In2Al5P2Sb5 (Cm)

This crystal was built from In2Ga5As2Sb5 (Cm; itself made from GaSb by substitution) by replacing As by P, then replacing Ga by Al.

Structure relaxed by PBEsol in the program VASP. Also run on that structure: SCAN (VASP) and PBE+D3 (GPAW). Relaxed separately: the machine-learned potential PET-OMat-S.

Computing times, on virtual CPUs of a shared server
Method | k-points | One run
PBEsol (VASP) | 8×8×4 | not given
PBE+D3 (GPAW) | 8×8×4 | 12 min on 8 CPUs
SCAN (VASP) | 8×8×4 | not given
PET-OMat-S | n/a | under 1 s on 1 CPU
One run is the wall time to compute the 14-atom cell from scratch, at fixed geometry with those k-points, plus any analysis of its bands, orbitals and charges, which differs between methods.

The formation energy's elemental references include orthorhombic P.

The crystal is monoclinic (Cm). Its primitive cell in POSCAR format:
In2Al5P2Sb5
1.0
-4.2764 0 0
2.1382 3.4291 -8.6136
0 -10.5279 -0.0184
Al P In Sb
5 2 2 5
Direct
0.0166 0.0332 0.0044
0.7138 0.4275 0.119
0.2985 0.5969 0.8877
0.8526 0.7051 0.5714
0.408 0.8161 0.2634
0.5777 0.1555 0.9819
0.2773 0.5546 0.0986
0.5719 0.1437 0.734
0.1355 0.271 0.424
0.1565 0.313 0.6993
0.7151 0.4302 0.3728
0.8683 0.7366 0.8338
0.4236 0.8471 0.5278
0.9846 0.9692 0.2319

Property | Method and value
Band gap (eV) | PBEsol gives 0.37, SCAN gives 0.58, PBE+D3 gives 0.46
Formation energy (eV/atom) | PBEsol gives −0.164, PET-OMat-S gives −0.200
Volume per atom (Å³) | PBEsol gives 27.72, PET-OMat-S gives 28.65
Bulk modulus (GPa) | PET-OMat-S gives 50
Harmonic-mean hole mass (m_e) | PBEsol gives 0.26

In PBEsol the gap is nearly direct; the valence edge is mainly Sb p.

At 0 K, PET-OMat-S finds no imaginary vibration in a supercell of 56 atoms.